Relaxed structures: SiC

In SiC, one C atom in 35 (site 1 of 5) was replaced by O or Ge. All runs used one cell of 70 atoms, in which the atoms and the lattice relaxed.

SiC (P3m1), relaxed in SG4 (VASP):
{"group": "P3m1", "cell": {"a": 3.071, "c": 12.562}, "sites": [["C", "1a", 0, 0, 0.1499], ["C", "1a", 0, 0, 0.5508], ["C", "1b", "1/3", "2/3", 0.3504], ["C", "1b", "1/3", "2/3", 0.7504], ["C", "1c", "2/3", "1/3", 0.9502], ["Si", "1a", 0, 0, 0.4004], ["Si", "1a", 0, 0, 0.9999], ["Si", "1b", "1/3", "2/3", 0.2], ["Si", "1b", "1/3", "2/3", 0.6004], ["Si", "1c", "2/3", "1/3", 0.8002]]}

SiC (P3m1), relaxed in r2SCAN+rVV10 (our DFT code):
{"group": "P3m1", "cell": {"a": 3.075, "c": 12.582}, "sites": [["C", "1a", 0, 0, 0.4492], ["C", "1a", 0, 0, 0.8501], ["C", "1b", "1/3", "2/3", 0.0498], ["C", "1c", "2/3", "1/3", 0.2496], ["C", "1c", "2/3", "1/3", 0.6496], ["Si", "1a", 0, 0, 0.0001], ["Si", "1a", 0, 0, 0.5996], ["Si", "1b", "1/3", "2/3", 0.1998], ["Si", "1c", "2/3", "1/3", 0.3995], ["Si", "1c", "2/3", "1/3", 0.8]]}

O substituting for C (site 1 of 5) in SiC (P3m1), 1 in 35, relaxed in HSE06 (our DFT code):
{"group": "P3", "cell": {"a": 8.12, "c": 12.622}, "sites": [["C", "1a", 0, 0, 0.4484], ["C", "1b", "1/3", "2/3", 0.2493], ["C", "1b", "1/3", "2/3", 0.6498], ["C", "1c", "2/3", "1/3", 0.0498], ["C", "3d", 0.0478, 0.8097, 0.6484], ["C", "3d", 0.048, 0.8084, 0.2504], ["C", "3d", 0.0954, 0.6201, 0.0495], ["C", "3d", 0.1423, 0.4253, 0.8502], ["C", "3d", 0.1427, 0.4289, 0.4493], ["C", "3d", 0.2443, 0.0489, 0.0517], ["C", "3d", 0.4252, 0.2822, 0.8501], ["C", "3d", 0.4285, 0.2852, 0.4497], ["C", "3d", 0.4765, 0.0952, 0.6499], ["C", "3d", 0.4767, 0.0955, 0.2505], ["O", "1a", 0, 0, 0.8268], ["Si", "1a", 0, 0, 0.0326], ["Si", "1a", 0, 0, 0.5972], ["Si", "1b", "1/3", "2/3", 0.3986], ["Si", "1b", "1/3", "2/3", 0.7994], ["Si", "1c", "2/3", "1/3", 0.2003], ["Si", "3d", 0.0478, 0.8088, 0.3991], ["Si", "3d", 0.0487, 0.8037, 0.7957], ["Si", "3d", 0.0951, 0.6184, 0.2], ["Si", "3d", 0.1419, 0.4287, 0.0006], ["Si", "3d", 0.1426, 0.4295, 0.5985], ["Si", "3d", 0.2373, 0.0475, 0.2011], ["Si", "3d", 0.4292, 0.2856, 0.0005], ["Si", "3d", 0.4293, 0.2857, 0.5987], ["Si", "3d", 0.4769, 0.0954, 0.3992], ["Si", "3d", 0.4772, 0.0939, 0.7998]]}

O substituting for C (site 1 of 5) in SiC (P3m1), 1 in 35, relaxed in PBEsol (our DFT code):
{"group": "P3", "cell": {"a": 8.137, "c": 12.63}, "sites": [["C", "1a", 0, 0, 0.5515], ["C", "1b", "1/3", "2/3", 0.3502], ["C", "1b", "1/3", "2/3", 0.7507], ["C", "1c", "2/3", "1/3", 0.9501], ["C", "3d", 0.0477, 0.2377, 0.3511], ["C", "3d", 0.0479, 0.2391, 0.75], ["C", "3d", 0.0953, 0.4755, 0.9504], ["C", "3d", 0.1423, 0.7162, 0.1496], ["C", "3d", 0.1428, 0.714, 0.5508], ["C", "3d", 0.2423, 0.1938, 0.949], ["C", "3d", 0.426, 0.1433, 0.1497], ["C", "3d", 0.4285, 0.1432, 0.5505], ["C", "3d", 0.4765, 0.3813, 0.35], ["C", "3d", 0.4767, 0.3812, 0.7499], ["O", "1a", 0, 0, 0.1657], ["Si", "1a", 0, 0, 0.4024], ["Si", "1a", 0, 0, 0.9753], ["Si", "1b", "1/3", "2/3", 0.2004], ["Si", "1b", "1/3", "2/3", 0.6013], ["Si", "1c", "2/3", "1/3", 0.8], ["Si", "3d", 0.0477, 0.2387, 0.6009], ["Si", "3d", 0.0492, 0.2472, 0.2037], ["Si", "3d", 0.0953, 0.4766, 0.8002], ["Si", "3d", 0.1423, 0.7132, 0.9994], ["Si", "3d", 0.1426, 0.7132, 0.4013], ["Si", "3d", 0.2377, 0.1901, 0.7991], ["Si", "3d", 0.4293, 0.1437, 0.4011], ["Si", "3d", 0.4295, 0.1435, 0.9996], ["Si", "3d", 0.4767, 0.3814, 0.6008], ["Si", "3d", 0.4772, 0.3831, 0.1999]]}

O substituting for C (site 1 of 5) in SiC (P3m1), 1 in 35, relaxed in r2SCAN (our DFT code):
{"group": "P3", "cell": {"a": 8.133, "c": 12.647}, "sites": [["C", "1a", 0, 0, 0.5515], ["C", "1b", "1/3", "2/3", 0.9503], ["C", "1c", "2/3", "1/3", 0.3502], ["C", "1c", "2/3", "1/3", 0.7507], ["C", "3d", 0.0489, 0.2443, 0.9482], ["C", "3d", 0.0952, 0.4765, 0.3501], ["C", "3d", 0.0955, 0.4767, 0.7496], ["C", "3d", 0.143, 0.7177, 0.1498], ["C", "3d", 0.1433, 0.7147, 0.5504], ["C", "3d", 0.2381, 0.1903, 0.3515], ["C", "3d", 0.2397, 0.1917, 0.7496], ["C", "3d", 0.4252, 0.1423, 0.1497], ["C", "3d", 0.4289, 0.1427, 0.5508], ["C", "3d", 0.4754, 0.38, 0.9504], ["O", "1a", 0, 0, 0.1729], ["Si", "1a", 0, 0, 0.4028], ["Si", "1a", 0, 0, 0.9671], ["Si", "1b", "1/3", "2/3", 0.7998], ["Si", "1c", "2/3", "1/3", 0.2005], ["Si", "1c", "2/3", "1/3", 0.6015], ["Si", "3d", 0.0475, 0.2371, 0.7989], ["Si", "3d", 0.0939, 0.4771, 0.2002], ["Si", "3d", 0.0954, 0.4769, 0.6009], ["Si", "3d", 0.1435, 0.7143, 0.9994], ["Si", "3d", 0.1437, 0.7143, 0.4014], ["Si", "3d", 0.2389, 0.1912, 0.6009], ["Si", "3d", 0.2453, 0.1966, 0.2044], ["Si", "3d", 0.4288, 0.1421, 0.9993], ["Si", "3d", 0.4295, 0.1426, 0.4016], ["Si", "3d", 0.4767, 0.3816, 0.7999]]}

O substituting for C (site 1 of 5) in SiC (P3m1), 1 in 35, relaxed in SG4 (VASP):
{"group": "P3", "cell": {"a": 8.116, "c": 12.598}, "sites": [["C", "1a", 0, 0, 0.4484], ["C", "1b", "1/3", "2/3", 0.2493], ["C", "1b", "1/3", "2/3", 0.6499], ["C", "1c", "2/3", "1/3", 0.0499], ["C", "3d", 0.0477, 0.8101, 0.6489], ["C", "3d", 0.0478, 0.8088, 0.2499], ["C", "3d", 0.0953, 0.6198, 0.0496], ["C", "3d", 0.1423, 0.4261, 0.8506], ["C", "3d", 0.1428, 0.4288, 0.4492], ["C", "3d", 0.2423, 0.0485, 0.0509], ["C", "3d", 0.426, 0.2826, 0.8504], ["C", "3d", 0.4285, 0.2853, 0.4495], ["C", "3d", 0.4765, 0.0952, 0.65], ["C", "3d", 0.4767, 0.0954, 0.25], ["O", "1a", 0, 0, 0.835], ["Si", "1a", 0, 0, 0.0242], ["Si", "1a", 0, 0, 0.5974], ["Si", "1b", "1/3", "2/3", 0.3986], ["Si", "1b", "1/3", "2/3", 0.7997], ["Si", "1c", "2/3", "1/3", 0.2], ["Si", "3d", 0.0477, 0.809, 0.399], ["Si", "3d", 0.0492, 0.8019, 0.7963], ["Si", "3d", 0.0953, 0.6187, 0.1998], ["Si", "3d", 0.1424, 0.4291, 0.0006], ["Si", "3d", 0.1426, 0.4294, 0.5987], ["Si", "3d", 0.2378, 0.0476, 0.2009], ["Si", "3d", 0.4293, 0.2856, 0.5989], ["Si", "3d", 0.4295, 0.2861, 0.0005], ["Si", "3d", 0.4767, 0.0953, 0.3991], ["Si", "3d", 0.4773, 0.094, 0.8001]]}

O substituting for C (site 1 of 5) in SiC (P3m1), 1 in 35, relaxed in r2SCAN+rVV10 (our DFT code):
{"group": "P3", "cell": {"a": 8.126, "c": 12.634}, "sites": [["C", "1a", 0, 0, 0.5515], ["C", "1b", "1/3", "2/3", 0.9502], ["C", "1c", "2/3", "1/3", 0.3502], ["C", "1c", "2/3", "1/3", 0.7507], ["C", "3d", 0.0489, 0.2442, 0.9484], ["C", "3d", 0.0952, 0.4765, 0.3501], ["C", "3d", 0.0955, 0.4767, 0.7496], ["C", "3d", 0.143, 0.7178, 0.1498], ["C", "3d", 0.1433, 0.7147, 0.5504], ["C", "3d", 0.238, 0.1903, 0.3515], ["C", "3d", 0.2396, 0.1916, 0.7496], ["C", "3d", 0.4253, 0.1423, 0.1497], ["C", "3d", 0.4289, 0.1427, 0.5508], ["C", "3d", 0.4754, 0.38, 0.9504], ["O", "1a", 0, 0, 0.1722], ["Si", "1a", 0, 0, 0.4028], ["Si", "1a", 0, 0, 0.9676], ["Si", "1b", "1/3", "2/3", 0.7998], ["Si", "1c", "2/3", "1/3", 0.2006], ["Si", "1c", "2/3", "1/3", 0.6015], ["Si", "3d", 0.0475, 0.2372, 0.7989], ["Si", "3d", 0.0939, 0.4771, 0.2002], ["Si", "3d", 0.0954, 0.4769, 0.6009], ["Si", "3d", 0.1435, 0.7142, 0.9995], ["Si", "3d", 0.1437, 0.7143, 0.4014], ["Si", "3d", 0.2389, 0.1912, 0.6009], ["Si", "3d", 0.2453, 0.1966, 0.2042], ["Si", "3d", 0.4289, 0.1421, 0.9993], ["Si", "3d", 0.4294, 0.1426, 0.4016], ["Si", "3d", 0.4767, 0.3816, 0.8]]}

Ge substituting for C (site 1 of 5) in SiC (P3m1), 1 in 35, relaxed in HSE06 (our DFT code):
{"group": "P3", "cell": {"a": 8.192, "c": 12.667}, "sites": [["C", "1a", 0, 0, 0.5496], ["C", "1b", "1/3", "2/3", 0.351], ["C", "1b", "1/3", "2/3", 0.7512], ["C", "1c", "2/3", "1/3", 0.9499], ["C", "3d", 0.0479, 0.238, 0.7492], ["C", "3d", 0.0495, 0.2449, 0.3554], ["C", "3d", 0.0957, 0.4757, 0.9499], ["C", "3d", 0.142, 0.7058, 0.15], ["C", "3d", 0.1424, 0.7124, 0.5523], ["C", "3d", 0.2444, 0.195, 0.9444], ["C", "3d", 0.429, 0.1439, 0.5517], ["C", "3d", 0.4375, 0.1421, 0.1502], ["C", "3d", 0.4748, 0.3788, 0.3515], ["C", "3d", 0.4789, 0.3834, 0.7492], ["Ge", "1a", 0, 0, 0.1487], ["Si", "1a", 0, 0, 0.3987], ["Si", "1a", 0, 0, 0.9769], ["Si", "1b", "1/3", "2/3", 0.1999], ["Si", "1b", "1/3", "2/3", 0.602], ["Si", "1c", "2/3", "1/3", 0.7999], ["Si", "3d", 0.0479, 0.2382, 0.5997], ["Si", "3d", 0.0561, 0.2732, 0.2074], ["Si", "3d", 0.0954, 0.4754, 0.7999], ["Si", "3d", 0.1424, 0.7135, 0.9994], ["Si", "3d", 0.1428, 0.7121, 0.4031], ["Si", "3d", 0.2419, 0.1933, 0.7966], ["Si", "3d", 0.4292, 0.142, 0.9995], ["Si", "3d", 0.4308, 0.1431, 0.4028], ["Si", "3d", 0.4726, 0.3733, 0.2008], ["Si", "3d", 0.4778, 0.3822, 0.6008]]}

Ge substituting for C (site 1 of 5) in SiC (P3m1), 1 in 35, relaxed in PBEsol (our DFT code):
{"group": "P3", "cell": {"a": 8.204, "c": 12.689}, "sites": [["C", "1a", 0, 0, 0.4505], ["C", "1b", "1/3", "2/3", 0.2487], ["C", "1b", "1/3", "2/3", 0.6491], ["C", "1c", "2/3", "1/3", 0.05], ["C", "3d", 0.0479, 0.8099, 0.2508], ["C", "3d", 0.0495, 0.8047, 0.6446], ["C", "3d", 0.0957, 0.6201, 0.0501], ["C", "3d", 0.1417, 0.4362, 0.8501], ["C", "3d", 0.1424, 0.43, 0.4476], ["C", "3d", 0.2446, 0.0494, 0.0556], ["C", "3d", 0.429, 0.285, 0.4483], ["C", "3d", 0.4375, 0.2955, 0.85], ["C", "3d", 0.4748, 0.096, 0.6486], ["C", "3d", 0.479, 0.0955, 0.2508], ["Ge", "1a", 0, 0, 0.8512], ["Si", "1a", 0, 0, 0.0233], ["Si", "1a", 0, 0, 0.6015], ["Si", "1b", "1/3", "2/3", 0.3979], ["Si", "1b", "1/3", "2/3", 0.8001], ["Si", "1c", "2/3", "1/3", 0.2], ["Si", "3d", 0.0479, 0.8098, 0.4003], ["Si", "3d", 0.0563, 0.7826, 0.7926], ["Si", "3d", 0.0954, 0.6201, 0.2001], ["Si", "3d", 0.1423, 0.4289, 0.0006], ["Si", "3d", 0.1428, 0.4308, 0.5969], ["Si", "3d", 0.2419, 0.0486, 0.2034], ["Si", "3d", 0.4291, 0.287, 0.0004], ["Si", "3d", 0.4309, 0.2877, 0.5972], ["Si", "3d", 0.4725, 0.0993, 0.7992], ["Si", "3d", 0.4779, 0.0957, 0.3991]]}

Ge substituting for C (site 1 of 5) in SiC (P3m1), 1 in 35, relaxed in r2SCAN (our DFT code):
{"group": "P3", "cell": {"a": 8.205, "c": 12.692}, "sites": [["C", "1a", 0, 0, 0.4503], ["C", "1b", "1/3", "2/3", 0.2488], ["C", "1b", "1/3", "2/3", 0.649], ["C", "1c", "2/3", "1/3", 0.0501], ["C", "3d", 0.0479, 0.8098, 0.2508], ["C", "3d", 0.0495, 0.8046, 0.6447], ["C", "3d", 0.0957, 0.62, 0.0502], ["C", "3d", 0.1422, 0.436, 0.85], ["C", "3d", 0.1424, 0.4299, 0.4477], ["C", "3d", 0.2443, 0.0493, 0.0556], ["C", "3d", 0.4291, 0.2852, 0.4483], ["C", "3d", 0.4373, 0.2952, 0.8499], ["C", "3d", 0.4748, 0.096, 0.6486], ["C", "3d", 0.4788, 0.0955, 0.2508], ["Ge", "1a", 0, 0, 0.8513], ["Si", "1a", 0, 0, 0.0225], ["Si", "1a", 0, 0, 0.6012], ["Si", "1b", "1/3", "2/3", 0.398], ["Si", "1b", "1/3", "2/3", 0.8002], ["Si", "1c", "2/3", "1/3", 0.2001], ["Si", "3d", 0.0479, 0.8097, 0.4002], ["Si", "3d", 0.0559, 0.7835, 0.7928], ["Si", "3d", 0.0954, 0.62, 0.2001], ["Si", "3d", 0.1424, 0.4289, 0.0006], ["Si", "3d", 0.1429, 0.4306, 0.5969], ["Si", "3d", 0.2418, 0.0486, 0.2033], ["Si", "3d", 0.4292, 0.2871, 0.0005], ["Si", "3d", 0.4308, 0.2877, 0.5972], ["Si", "3d", 0.4728, 0.0991, 0.7992], ["Si", "3d", 0.4778, 0.0957, 0.3991]]}

Ge substituting for C (site 1 of 5) in SiC (P3m1), 1 in 35, relaxed in SG4 (VASP):
{"group": "P3", "cell": {"a": 8.184, "c": 12.657}, "sites": [["C", "1a", 0, 0, 0.4506], ["C", "1b", "1/3", "2/3", 0.2486], ["C", "1b", "1/3", "2/3", 0.6491], ["C", "1c", "2/3", "1/3", 0.0499], ["C", "3d", 0.0479, 0.8099, 0.2508], ["C", "3d", 0.0495, 0.8048, 0.6445], ["C", "3d", 0.0957, 0.6202, 0.0501], ["C", "3d", 0.1415, 0.4362, 0.8502], ["C", "3d", 0.1423, 0.43, 0.4476], ["C", "3d", 0.2448, 0.0495, 0.0556], ["C", "3d", 0.429, 0.285, 0.4483], ["C", "3d", 0.4376, 0.2955, 0.85], ["C", "3d", 0.4748, 0.096, 0.6487], ["C", "3d", 0.4791, 0.0955, 0.2508], ["Ge", "1a", 0, 0, 0.8514], ["Si", "1a", 0, 0, 0.0238], ["Si", "1a", 0, 0, 0.6016], ["Si", "1b", "1/3", "2/3", 0.3978], ["Si", "1b", "1/3", "2/3", 0.8001], ["Si", "1c", "2/3", "1/3", 0.1999], ["Si", "3d", 0.048, 0.8098, 0.4004], ["Si", "3d", 0.0565, 0.7822, 0.7924], ["Si", "3d", 0.0954, 0.6201, 0.2], ["Si", "3d", 0.1422, 0.4289, 0.0006], ["Si", "3d", 0.1428, 0.4308, 0.5968], ["Si", "3d", 0.242, 0.0486, 0.2035], ["Si", "3d", 0.4291, 0.287, 0.0004], ["Si", "3d", 0.4309, 0.2877, 0.5972], ["Si", "3d", 0.4724, 0.0994, 0.7992], ["Si", "3d", 0.478, 0.0957, 0.3991]]}

Ge substituting for C (site 1 of 5) in SiC (P3m1), 1 in 35, relaxed in r2SCAN+rVV10 (our DFT code):
{"group": "P3", "cell": {"a": 8.197, "c": 12.68}, "sites": [["C", "1a", 0, 0, 0.5497], ["C", "1b", "1/3", "2/3", 0.351], ["C", "1b", "1/3", "2/3", 0.7512], ["C", "1c", "2/3", "1/3", 0.9499], ["C", "3d", 0.0479, 0.238, 0.7492], ["C", "3d", 0.0495, 0.2448, 0.3553], ["C", "3d", 0.0957, 0.4756, 0.9499], ["C", "3d", 0.1421, 0.706, 0.15], ["C", "3d", 0.1424, 0.7125, 0.5523], ["C", "3d", 0.2443, 0.195, 0.9444], ["C", "3d", 0.429, 0.1439, 0.5517], ["C", "3d", 0.4374, 0.1421, 0.1501], ["C", "3d", 0.4748, 0.3788, 0.3514], ["C", "3d", 0.4788, 0.3833, 0.7492], ["Ge", "1a", 0, 0, 0.1487], ["Si", "1a", 0, 0, 0.3988], ["Si", "1a", 0, 0, 0.9774], ["Si", "1b", "1/3", "2/3", 0.1998], ["Si", "1b", "1/3", "2/3", 0.602], ["Si", "1c", "2/3", "1/3", 0.7999], ["Si", "3d", 0.0479, 0.2382, 0.5998], ["Si", "3d", 0.0559, 0.2725, 0.2072], ["Si", "3d", 0.0954, 0.4754, 0.7999], ["Si", "3d", 0.1424, 0.7135, 0.9994], ["Si", "3d", 0.1428, 0.7122, 0.4031], ["Si", "3d", 0.2419, 0.1933, 0.7967], ["Si", "3d", 0.4292, 0.1421, 0.9995], ["Si", "3d", 0.4308, 0.1431, 0.4028], ["Si", "3d", 0.4727, 0.3735, 0.2008], ["Si", "3d", 0.4778, 0.3821, 0.6009]]}
